Relaxed structures: La2BiTe

Films of La2BiTe were cut with (001), (110) or (101) faces. Each has the bulk's composition, and bare surfaces. Indices refer to the conventional cell of the ordered crystal (I41/amd). The in-plane lattice was held at the bulk's, and all atoms relaxed.

La2BiTe (I41/amd), relaxed in PBEsol (our DFT code):
{"group": "I4_1/amd", "origin": 2, "cell": {"a": 6.475, "c": 12.959}, "sites": [["Bi", "4b", 0, 0.25, 0.375], ["La", "8e", 0, 0.25, 0.1249], ["Te", "4a", 0, 0.25, 0.875]]}

La2BiTe (I41/amd), relaxed in optPBE-vdW (VASP):
{"group": "I4_1/amd", "origin": 2, "cell": {"a": 6.595, "c": 13.199}, "sites": [["Bi", "4b", 0, 0.25, 0.375], ["La", "8e", 0, 0.25, 0.1258], ["Te", "4a", 0, 0.25, 0.875]]}

La2BiTe (I41/amd), relaxed in r2SCAN+SOC (our DFT code):
{"group": "I4_1/amd", "origin": 2, "cell": {"a": 6.573, "c": 13.155}, "sites": [["Bi", "4b", 0, 0.25, 0.375], ["La", "8e", 0, 0.25, 0.126], ["Te", "4a", 0, 0.25, 0.875]]}

The (001) surface of La2BiTe (I41/amd), 9.7 Å film, relaxed in r2SCAN (our DFT code):
12
Lattice="6.5783 0 0 0 6.5783 0 0 0 19.4825" pbc="T T F"
Bi 0 0 6.268
Te 3.289 3.289 6.392
La 3.289 0 6.636
La 0 3.289 6.582
La 0 0 9.709
Te 3.289 0 9.741
Bi 0 3.289 9.741
La 3.289 3.289 9.774
La 3.289 0 12.847
La 0 3.289 12.9
Te 0 0 13.09
Bi 3.289 3.289 13.215

The (001) surface of La2BiTe (I41/amd), 9.7 Å film, relaxed in PBEsol (our DFT code):
12
Lattice="6.4752 0 0 0 6.4752 0 0 0 19.4825" pbc="T T F"
Bi 0 0 6.324
Te 3.238 3.238 6.443
La 0 3.238 6.617
La 3.238 0 6.68
La 0 0 9.721
Te 3.238 0 9.741
Bi 0 3.238 9.741
La 3.238 3.238 9.762
La 3.238 0 12.802
La 0 3.238 12.865
Te 0 0 13.039
Bi 3.238 3.238 13.159

The (001) surface of La2BiTe (I41/amd), 9.7 Å film, relaxed in optPBE-vdW (VASP):
12
Lattice="6.5952 0 0 0 6.5952 0 0 0 19.4825" pbc="T T F"
Bi 0 0 6.245
Te 3.298 3.298 6.388
La 3.298 0 6.626
La 0 3.298 6.57
La 0 0 9.704
Te 3.298 0 9.741
Bi 0 3.298 9.741
La 3.298 3.298 9.779
La 3.298 0 12.856
La 0 3.298 12.912
Te 0 0 13.094
Bi 3.298 3.298 13.238

The (001) surface of La2BiTe (I41/amd), 9.7 Å film, relaxed in r2SCAN+SOC (our DFT code):
12
Lattice="6.5731 0 0 0 6.5731 0 0 0 19.4825" pbc="T T F"
Bi 0 0 6.27
Te 3.287 3.287 6.389
La 3.287 0 6.639
La 0 3.287 6.585
La 0 0 9.711
Te 3.287 0 9.741
Bi 0 3.287 9.741
La 3.287 3.287 9.771
La 3.287 0 12.844
La 0 3.287 12.897
Te 0 0 13.093
Bi 3.287 3.287 13.212

The (110) surface of La2BiTe (I41/amd), 9.2 Å film, relaxed in r2SCAN (our DFT code):
16
Lattice="8.0608 -0.0002 0 -2.692 7.598 0 0 0 19.868" pbc="T T F"
Bi 4.03 0 6.274
Te -1.346 3.799 6.376
La 1.384 1.906 6.715
La 3.984 5.692 6.715
La 5.362 1.893 8.661
La 0.007 5.704 8.661
Bi 0 0 8.833
Te 2.684 3.799 8.859
Te 4.03 0 11.009
Bi -1.346 3.799 11.035
La 1.353 1.905 11.207
La 4.016 5.692 11.207
La 5.33 1.893 13.153
La 0.038 5.705 13.153
Te 0 0 13.492
Bi 2.684 3.799 13.594

The (110) surface of La2BiTe (I41/amd), 9.2 Å film, relaxed in PBEsol (our DFT code):
16
Lattice="7.9341 -0.0001 0 -2.6495 7.4786 0 0 0 19.868" pbc="T T F"
Bi 3.967 0 6.318
Te -1.325 3.739 6.423
La 1.349 1.897 6.754
La 3.935 5.581 6.754
La 5.267 1.868 8.689
La 0.018 5.611 8.689
Bi 0 0 8.853
Te 2.642 3.739 8.886
Te 3.967 0 10.982
Bi -1.325 3.739 11.015
La 1.343 1.871 11.179
La 3.942 5.607 11.179
La 5.26 1.842 13.114
La 0.025 5.637 13.114
Te 0 0 13.445
Bi 2.642 3.739 13.55

The (110) surface of La2BiTe (I41/amd), 9.2 Å film, relaxed in optPBE-vdW (VASP):
16
Lattice="8.0812 -0.0001 0 -2.6986 7.6173 0 0 0 19.868" pbc="T T F"
Bi 4.041 0 6.244
Te -1.349 3.809 6.358
La 1.382 1.918 6.7
La 4.001 5.699 6.7
La 5.37 1.897 8.652
La 0.012 5.72 8.652
Bi 0 0 8.838
Te 2.691 3.809 8.864
Te 4.041 0 11.004
Bi -1.349 3.809 11.03
La 1.361 1.912 11.216
La 4.021 5.706 11.216
La 5.35 1.89 13.168
La 0.033 5.727 13.168
Te 0 0 13.511
Bi 2.691 3.809 13.624

The (110) surface of La2BiTe (I41/amd), 9.2 Å film, relaxed in r2SCAN+SOC (our DFT code):
16
Lattice="8.0539 0.0001 0 -2.6894 7.5916 0 0 0 19.868" pbc="T T F"
Bi 4.027 0 6.276
Te -1.345 3.796 6.373
La 1.379 1.91 6.72
La 3.985 5.682 6.72
La 5.357 1.893 8.662
La 0.008 5.699 8.662
Bi 0 0 8.835
Te 2.682 3.796 8.864
Te 4.027 0 11.004
Bi -1.345 3.796 11.033
La 1.352 1.903 11.206
La 4.012 5.689 11.206
La 5.33 1.886 13.148
La 0.035 5.706 13.148
Te 0 0 13.495
Bi 2.682 3.796 13.592

The (101) surface of La2BiTe (I41/amd), 11.6 Å film, relaxed in r2SCAN (our DFT code):
16
Lattice="6.5783 0 0 -3.2892 7.3592 0 0 0 23.1367" pbc="T T F"
Bi 3.289 5.806 6.298
La 0 5.732 6.672
Te 0 2.891 7.875
La 3.289 3.072 8.074
Te 3.289 0.024 9.339
La 3.289 7.318 9.283
La 0 4.439 10.853
Bi 3.289 4.448 10.919
Bi 0 1.429 12.217
La 3.289 1.438 12.284
Te 0 5.853 13.797
La 3.289 5.918 13.854
La 0 2.805 15.063
Te 3.289 2.986 15.261
La 3.289 0.145 16.465
Bi 0 0.071 16.839

The (101) surface of La2BiTe (I41/amd), 11.6 Å film, relaxed in PBEsol (our DFT code):
16
Lattice="6.4752 0 0 -3.2376 7.2435 0 0 0 23.1367" pbc="T T F"
Bi 3.238 5.728 6.374
La 0 5.663 6.747
Te 0 2.846 7.915
La 3.238 3.004 8.115
La 3.238 7.216 9.318
Te 3.238 0.028 9.39
La 0 4.372 10.852
Bi 3.238 4.377 10.926
Bi 0 1.408 12.211
La 3.238 1.413 12.285
Te 0 5.757 13.747
La 3.238 5.812 13.818
La 0 2.78 15.022
Te 3.238 2.939 15.221
La 3.238 0.122 16.39
Bi 0 0.056 16.762

The (101) surface of La2BiTe (I41/amd), 11.6 Å film, relaxed in optPBE-vdW (VASP):
16
Lattice="6.5952 0 0 -3.2976 7.3778 0 0 0 23.1367" pbc="T T F"
Bi 3.298 5.833 6.263
La 0 5.757 6.66
Te 0 2.891 7.854
La 3.298 3.083 8.056
Te 3.298 0.032 9.342
La 3.298 7.33 9.273
La 0 4.45 10.839
Bi 3.298 4.457 10.923
Bi 0 1.434 12.214
La 3.298 1.442 12.297
Te 0 5.859 13.794
La 3.298 5.94 13.863
La 0 2.809 15.08
Te 3.298 3.001 15.282
La 3.298 0.135 16.477
Bi 0 0.059 16.874

The (101) surface of La2BiTe (I41/amd), 11.6 Å film, relaxed in r2SCAN+SOC (our DFT code):
16
Lattice="6.5731 0 0 -3.2865 7.3528 0 0 0 23.1367" pbc="T T F"
Bi 3.287 5.802 6.3
La 0 5.729 6.679
Te 0 2.885 7.874
La 3.287 3.068 8.078
Te 3.287 0.026 9.344
La 3.287 7.311 9.284
La 0 4.436 10.85
Bi 3.287 4.444 10.922
Bi 0 1.428 12.215
La 3.287 1.436 12.286
Te 0 5.846 13.793
La 3.287 5.914 13.853
La 0 2.804 15.059
Te 3.287 2.987 15.263
La 3.287 0.143 16.458
Bi 0 0.07 16.836
